KZr2PbO6 (C2/c)

This crystal was built from NaTi2PbO6 (C2/c) by replacing Na by K, then replacing Ti by Zr.

r2SCAN: meta-GGA DFT (VASP), gave the structure
MACE-MPA-0: machine-learned potential, relaxed for itself

Computing times, on virtual CPUs of a shared Intel Xeon server
Method | k-points | One run
r2SCAN (VASP) | 5×5×6 | 6.9 min on 16 CPUs
mBEEF (VASP) | 5×5×6 | 7.2 min on 16 CPUs
MACE-MPA-0 | n/a | under 1 s on 1 CPU
One run is the wall time to compute the 20-atom cell from scratch, at fixed geometry with those k-points, plus any analysis of its bands, orbitals and charges, which differs between methods.

A machine-learned potential finds that this structure, once disturbed, distorts and gains at least 42 meV per atom. The density of states is a broadened average over interpolated bands, and can be 20% or more from the value at the Fermi level itself.

The crystal is monoclinic (C2/c). Its primitive cell in extended XYZ format, in Å:
20
Lattice="6.1446 -4.8874 0.4528 6.1446 4.8874 0.4528 -2.1061 0 5.7516" pbc="T T T"
O 7.048 -0.758 1.331
O 3.135 0.758 5.326
O 4.188 -0.758 2.45
O 5.995 0.758 4.207
O 6.541 -2.098 5.302
O 3.642 2.098 1.355
O 2.589 -2.098 4.231
O 7.594 2.098 2.427
O 1.94 -0.192 0.44
O 8.243 0.192 6.217
O 9.296 -0.192 3.341
O 0.887 0.192 3.316
K 5.618 -3.203 1.891
K 4.565 3.203 4.767
Zr 1.104 0.975 5.182
Zr 9.079 -0.975 1.476
Zr 8.026 0.975 4.351
Zr 2.157 -0.975 2.306
Pb 5.618 0.911 1.891
Pb 4.565 -0.911 4.767

Property | Method and value
Formation energy (eV/atom) | r2SCAN gives −2.669, MACE-MPA-0 gives −2.584
Volume per atom (Å³) | r2SCAN gives 17.74, MACE-MPA-0 gives 19.04
Bulk modulus (GPa) | MACE-MPA-0 gives 36
Density of states within 0.4 eV of E_F (states/eV per atom) | r2SCAN gives 0.22

It has no band gap in r2SCAN, and the states at the Fermi level are mainly O p and Pb s.

At 0 K, MACE-MPA-0 finds it unstable, with imaginary vibration at the zone centre (down to 152i cm⁻¹).